Crystal record: TaRhAl2 (P4/mmm)

This crystal was built from TaRhCo2 (P4/mmm; itself made from TaCo3 by substitution) by replacing Co by Al.

The DFT code relaxed the cell in PBEsol, with the DFT code's soft PAW datasets, plane waves to 420 eV, Gaussian smearing of 0.1 eV. A copy was also relaxed with the machine-learned potential PET-OMat-S.

Computing times, on virtual CPUs of a shared Intel Xeon (Granite Rapids) server
Method | k-points | One run
PBEsol | 10×10×10 | 24 s on 1 CPU
r2SCAN | 10×10×10 | 79 s on 1 CPU
PET-OMat-S | n/a | under 1 s on 1 CPU
One run is the wall time to compute the 4-atom cell from scratch, at fixed geometry with those k-points, plus any analysis of its bands, orbitals and charges, which differs between methods.

The plasma energy is the unscreened one, from the bands' slopes on the Fermi surface, which was sampled on a fine grid of its own, and not on the k-mesh. It is not the plasmon's energy, which is shifted by transitions between bands. Among metals that have been measured, Drude fits to optical data mostly come within 10% of such values for simple and noble metals. They are up to about 40% lower for transition metals and their compounds, and lower still for strongly correlated ones. The mean over directions is a root mean square. Spin-orbit coupling can matter with Ta: in tests on metals with 5d elements, it lowered the plasma energy by 5% typically and 17% at most. The resistivity is only the part that phonons cause in a perfect, ordered crystal, by the Boltzmann equation with harmonic phonons and no thermal expansion. In tests, half of 39 compounds measured 1.2 to 2 times PBEsol's, in part from their defects. A third measured more, carbides often several times as much, and a few somewhat less. Spin-orbit coupling is left out, and can matter with Ta: in tests with Ta, W, Re, Ir and Pt, leaving it out put the resistivity 4 to 36% low. The mean over directions is the inverse of the mean conductivity, and is near a polycrystal's value.

data_TaRhAl2
_symmetry_space_group_name_H-M 'P4/mmm'
_symmetry_Int_Tables_number 123
_cell_length_a 3.962
_cell_length_b 3.962
_cell_length_c 3.816
_cell_angle_alpha 90
_cell_angle_beta 90
_cell_angle_gamma 90
loop_
_atom_site_label
_atom_site_fract_x
_atom_site_fract_y
_atom_site_fract_z
Al1 0 0.5 0.5
Rh1 0.5 0.5 0
Ta1 0 0 0

Property | PBEsol | PET-OMat-S
Formation energy (eV/atom) | −0.459 | −0.465
Volume per atom (Å³) | 14.97 | 15.39
Resistivity from phonons at 300 K (mean over directions), in μΩ cm | 17.8 | n/a
Drude plasma energy (mean over directions), in eV | 5.26 | n/a

It has no band gap in PBEsol, and the states at the Fermi level are mainly Ta d and Rh d.

At 0 K, PBEsol finds no imaginary vibration in a supercell of 108 atoms.